Relaxed structures: Sc2InN3

Films of Sc2InN3 with (100) faces were cut to different thicknesses. Each has the bulk's composition, and bare surfaces. Indices refer to the conventional cell of the ordered crystal (C2/m). On the cubic axes of the simpler crystal in which Sc and In aren't told apart, (100) is of the type {110}. The in-plane lattice was held at the bulk's, and all atoms relaxed.

Sc2InN3 (C2/m), relaxed in PBEsol (Quantum ESPRESSO):
{"group": "C2/m", "cell": {"a": 10.159, "b": 4.526, "c": 6.413, "beta": 108.88}, "sites": [["In", "4i", 0.1682, 0.5, 0.831], ["N", "2b", 0, 0.5, 0], ["N", "2d", 0, 0.5, 0.5], ["N", "4i", 0.16, 0, 0.339], ["N", "4i", 0.1652, 0, 0.829], ["Sc", "2a", 0, 0, 0], ["Sc", "2c", 0, 0, 0.5], ["Sc", "4i", 0.1649, 0.5, 0.333]]}

The (100) surface of Sc2InN3 (C2/m), 4.8 Å film, relaxed in PBEsol (Quantum ESPRESSO):
12
Lattice="4.5261 0 0 0 6.4134 0 0 0 16.2409" pbc="T T F"
In 0 6.375 6.376
N 2.263 6.375 6.557
Sc 0 3.168 6.743
N 2.263 3.168 6.732
N 0 1.565 8.12
Sc 2.263 1.565 8.12
N 0 4.772 8.12
Sc 2.263 4.772 8.12
Sc 0 6.375 9.498
N 2.263 6.375 9.509
N 2.263 3.168 9.684
In 0 3.168 9.865

The (100) surface of Sc2InN3 (C2/m), 9.6 Å film, relaxed in PBEsol (Quantum ESPRESSO):
24
Lattice="4.5261 0 0 0 6.4134 0 0 0 21.0551" pbc="T T F"
In 0 6.369 6.494
N 2.263 6.372 6.601
Sc 0 3.168 6.7
N 2.263 3.176 6.726
N 0 1.575 8.04
Sc 2.263 1.569 8.04
Sc 2.263 4.759 8.033
N 0 4.761 8.058
N 2.263 0.032 9.698
Sc 0 6.356 9.749
In 0 3.115 9.778
N 2.263 3.128 9.772
Sc 2.263 1.545 11.306
N 0 4.773 11.283
In 2.263 4.787 11.278
N 0 1.456 11.358
Sc 0 3.143 13.022
N 2.263 3.141 12.997
Sc 0 6.333 13.015
N 2.263 6.327 13.015
N 0 4.726 14.329
Sc 2.263 4.734 14.355
N 0 1.53 14.454
In 2.263 1.533 14.561

The (100) surface of Sc2InN3 (C2/m), 14.4 Å film, relaxed in PBEsol (Quantum ESPRESSO):
36
Lattice="4.5261 0 0 0 6.4134 0 0 0 25.8693" pbc="T T F"
In 0 6.366 6.488
N 2.263 6.371 6.606
Sc 0 3.165 6.706
N 2.263 3.177 6.727
Sc 2.263 4.754 8.048
N 0 1.568 8.052
Sc 2.263 1.571 8.053
N 0 4.762 8.077
N 2.263 0.026 9.687
Sc 0 6.352 9.723
In 0 3.124 9.774
N 2.263 3.133 9.756
Sc 2.263 1.533 11.327
N 0 4.775 11.333
In 2.263 4.773 11.315
N 0 1.476 11.387
Sc 0 3.13 12.935
N 2.263 3.13 12.935
Sc 0 6.337 12.935
N 2.263 6.337 12.935
N 0 1.485 14.536
Sc 2.263 4.727 14.542
N 0 4.784 14.483
In 2.263 1.487 14.554
In 0 3.136 16.095
N 2.263 3.127 16.113
Sc 0 6.322 16.146
N 2.263 6.234 16.183
N 0 1.498 17.792
Sc 2.263 1.506 17.821
N 0 4.691 17.817
Sc 2.263 4.689 17.816
N 2.263 3.083 19.142
Sc 0 3.095 19.164
N 2.263 6.302 19.263
In 0 6.307 19.381
